Crystal record: SnSi9Ge2 (Fmm2)

SnSi9Ge2 was derived from Si (I4/mmm) by replacing 25% of the Si by Sn in an ordered pattern, then replacing 66.7% of the Sn by Ge in an ordered pattern.

How was it computed?
Our DFT code relaxed the cell in r2SCAN, with our DFT code's soft PAW datasets, plane waves to 500 eV, Gaussian smearing of 0.02 eV. A copy was also relaxed with the machine-learned potential PET-MAD-S 1.6.

Computing times, on virtual CPUs of a shared Intel Xeon (Granite Rapids) server
Method | k-points | One run
r2SCAN (our DFT code) | 5×5×5 | 3.3 min on 1 CPU
r2SCAN (GPAW) | 5×5×5 | not given
r2SCAN (our DFT code, second run) | 5×5×5 | 60 s on 1 CPU
PET-MAD-S 1.6 | n/a | under 1 s on 1 CPU
One run is the wall time to compute the 12-atom cell from scratch, at fixed geometry with those k-points, plus any analysis of its bands, orbitals and charges, which differs between methods.

The hardness isn't simulated, but is estimated as 0.151 times the shear modulus, by Teter's empirical rule. In tests on known covalent crystals, that was typically within 20% of the measured hardness, and at times 50% off. It leaves out the hardening of real samples by alloying, dopants and other defects. In r2SCAN, the conduction edge lies off the points of symmetry and was only roughly located, which at times puts the electron mass 10% or more off.

What does the calculation predict?
Property | r2SCAN | PET-MAD-S 1.6
Band gap (eV) | 0.35 | n/a
Formation energy (eV/atom) | 0.153 | 0.160
Volume per atom (Å³) | 22.77 | 22.83
Bulk modulus (GPa) | 79 | 74
Vickers hardness estimate (GPa) | 7.0 | 5.9
Harmonic-mean electron mass (m_e) | 0.196 | n/a
Harmonic-mean hole mass (m_e) | 0.24 | n/a
Shear modulus (GPa) | 46 | 39

In r2SCAN the gap is indirect; the valence edge is mainly Si p.

What is known of its stability?
At 0 K, r2SCAN finds no imaginary vibration at the zone centre. In r2SCAN it is unstable against its elements.

Where are the atoms?
Orthorhombic, Fmm2 (No. 42), with a = 9.518 Å, b = 11.798 Å, c = 9.732 Å
Ge 8c (0, 0.3375, 0.487)
Sn 4a (0, 0, 0.484)
Si 4a (0, 0, 0.843), 8c (0, 0.1787, 0.336), 8d (0.313, 0, 0.179), 16e (0.179, 0.1684, 0.167)